Relaxed structures: Sn3S5Se

In a sheet of Sn3S5Se, one S atom in 20 (site 2 of 2) was replaced by P or Bi. All runs used one cell of 36 atoms, in which the atoms and the in-plane lattice relaxed.

A sheet of Sn3S5Se, relaxed in r2SCAN:
36
Lattice="12.8088 0 0 -6.4044 11.0927 0 0 0 16.1251" pbc="T T F"
S 2.128 0 6.53
S 8.532 0 6.53
S -1.064 1.843 6.53
S 5.341 1.843 6.53
S 2.138 3.704 6.53
S 8.543 3.704 6.53
S -1.075 5.546 6.53
S 5.33 5.546 6.53
S -4.266 7.389 6.53
S 2.138 7.389 6.53
S -1.064 9.25 6.53
S 5.341 9.25 6.53
Sn 4.25 0 7.985
Sn 10.655 0 7.985
Sn 1.077 1.865 7.985
Sn 7.481 1.865 7.985
Sn -2.125 3.681 7.985
Sn 4.279 3.681 7.985
Sn 1.048 5.546 7.985
Sn 7.453 5.546 7.985
Sn -2.125 7.412 7.985
Sn 4.279 7.412 7.985
Sn -5.327 9.227 7.985
Sn 1.077 9.227 7.985
S 3.202 1.849 9.438
S 9.607 1.849 9.438
S 0 3.698 9.438
S 6.404 3.698 9.438
S 0 7.395 9.438
S 6.404 7.395 9.438
S -3.202 9.244 9.438
S 3.202 9.244 9.438
Se 0 0 9.599
Se 6.404 0 9.599
Se -3.202 5.546 9.599
Se 3.202 5.546 9.599

P substituting for S (site 2 of 2) in a sheet of Sn3S5Se, 1 in 20, spin-polarized, relaxed in r2SCAN:
36
Lattice="12.7938 0 0 -6.3969 11.0797 0 0 0 16.1251" pbc="T T F"
S 2.11 0.02 6.541
S 5.349 1.84 6.53
S 11.713 1.801 6.47
S 2.179 3.703 6.47
S 8.558 3.703 6.541
S 5.337 5.544 6.539
S -1.098 5.576 6.47
S 2.126 7.357 6.541
S 8.522 7.39 6.539
S 5.331 9.226 6.539
S -1.069 9.253 6.53
S 2.117 11.067 6.53
Sn 4.246 0.006 7.992
Sn 10.642 0.002 7.978
Sn 1.064 1.9 7.952
Sn 7.478 1.86 7.992
Sn -2.085 3.668 7.952
Sn 4.273 3.675 7.978
Sn 1.021 5.511 7.952
Sn 7.451 5.54 7.999
Sn -2.121 7.403 7.978
Sn 4.271 7.397 7.999
Sn -5.325 9.222 7.999
Sn 1.07 9.214 7.992
S 3.212 1.849 9.439
S 9.59 1.833 9.439
S 6.403 3.692 9.44
S -0.009 7.397 9.439
S -3.201 9.239 9.44
S 3.195 9.228 9.44
P 0 3.693 9.536
S 6.397 7.386 9.462
Se 6.397 0 9.614
Se 12.777 0 9.611
Se 3.207 5.526 9.611
Se -3.19 5.554 9.611

P substituting for S (site 2 of 2) in a sheet of Sn3S5Se, 1 in 20, spin-polarized, relaxed in PBEsol:
36
Lattice="12.6908 0 0 -6.3454 10.9906 0 0 0 16.1251" pbc="T T F"
S 11.617 1.781 6.448
S 2.168 3.675 6.448
S -1.094 5.535 6.448
S 2.092 0.018 6.528
S 5.306 1.824 6.518
S 8.488 3.674 6.528
S 5.294 5.501 6.529
S 2.111 7.298 6.528
S 8.453 7.33 6.529
S -1.06 9.179 6.518
S 5.289 9.15 6.529
S 2.099 10.978 6.518
Sn 1.052 1.889 7.946
Sn -2.063 3.64 7.946
Sn 1.011 5.462 7.946
Sn 4.211 0.006 7.992
Sn 10.558 0.004 7.979
Sn 7.418 1.846 7.992
Sn 4.235 3.646 7.979
Sn 7.392 5.495 8.003
Sn -2.103 7.34 7.979
Sn 4.236 7.336 8.003
Sn -5.282 9.15 8.003
Sn 1.062 9.139 7.992
S 3.181 1.834 9.453
S 9.516 1.823 9.453
P 0 3.664 9.538
S 6.349 3.661 9.458
S -0.006 7.333 9.453
S 6.345 7.327 9.483
S -3.172 9.163 9.458
S 3.168 9.157 9.458
Se 6.345 0 9.629
Se 12.677 0.006 9.624
Se -3.16 5.505 9.624
Se 3.175 5.48 9.624

Bi substituting for S (site 2 of 2) in a sheet of Sn3S5Se, 1 in 20, spin-polarized, relaxed in r2SCAN:
36
Lattice="12.8577 0 0 -6.4289 11.1351 0 0 0 16.1251" pbc="T T F"
S 2.127 0.012 6.529
S 11.777 1.82 6.488
S 5.367 1.851 6.514
S 2.178 3.722 6.488
S 8.59 3.719 6.529
S -1.098 5.593 6.488
S 5.353 5.569 6.519
S 2.141 7.404 6.529
S 8.573 7.419 6.519
S -1.072 9.29 6.514
S 5.361 9.282 6.519
S 2.134 11.129 6.514
Sn 1.096 1.863 7.943
Sn 10.709 3.687 7.943
Sn 1.053 5.585 7.943
Sn 10.695 0.003 7.973
Sn 7.497 1.863 7.972
Sn 4.293 3.693 7.973
Sn 7.468 5.574 7.974
Sn -2.13 7.439 7.973
Sn 4.307 7.448 7.974
Sn 7.511 9.249 7.974
Sn 1.079 9.279 7.972
Sn -2.147 11.129 7.972
S 3.269 1.836 9.428
S 9.599 1.819 9.428
S 6.437 3.711 9.413
S 6.429 7.423 9.43
S -0.01 7.48 9.428
S -3.218 9.287 9.413
S 3.21 9.272 9.413
Se 6.429 0 9.588
Se 3.269 5.579 9.598
Se 9.606 5.61 9.598
Se 6.411 11.082 9.598
Bi 0 3.712 10.016

Bi substituting for S (site 2 of 2) in a sheet of Sn3S5Se, 1 in 20, spin-polarized, relaxed in PBEsol:
36
Lattice="12.7528 0 0 -6.3764 11.0442 0 0 0 16.1251" pbc="T T F"
S 2.115 0.001 6.514
S 5.321 1.835 6.51
S 11.677 1.793 6.45
S 2.174 3.694 6.45
S 8.508 3.69 6.514
S 5.306 5.525 6.519
S -1.098 5.558 6.45
S 2.13 7.353 6.514
S 8.503 7.355 6.519
S -1.061 9.213 6.51
S 5.32 9.208 6.519
S 2.117 11.041 6.51
Sn 1.083 1.854 7.912
Sn 10.629 3.657 7.912
Sn 1.041 5.533 7.912
Sn 10.611 0.008 7.98
Sn 7.434 1.848 7.981
Sn 4.252 3.663 7.98
Sn 7.408 5.527 7.987
Sn -2.11 7.373 7.98
Sn 4.271 7.388 7.987
Sn 1.072 9.204 7.981
Sn 7.451 9.174 7.987
Sn -2.13 11.036 7.981
S 3.224 1.823 9.441
S 9.531 1.819 9.441
S 6.381 3.68 9.437
S -0.002 7.403 9.441
S -3.189 9.208 9.437
S 3.185 9.2 9.437
S 6.376 7.363 9.459
Se 6.376 0 9.613
Se 3.221 5.526 9.612
Se 9.545 5.548 9.612
Se 6.364 11.014 9.612
Bi 0 3.681 9.985
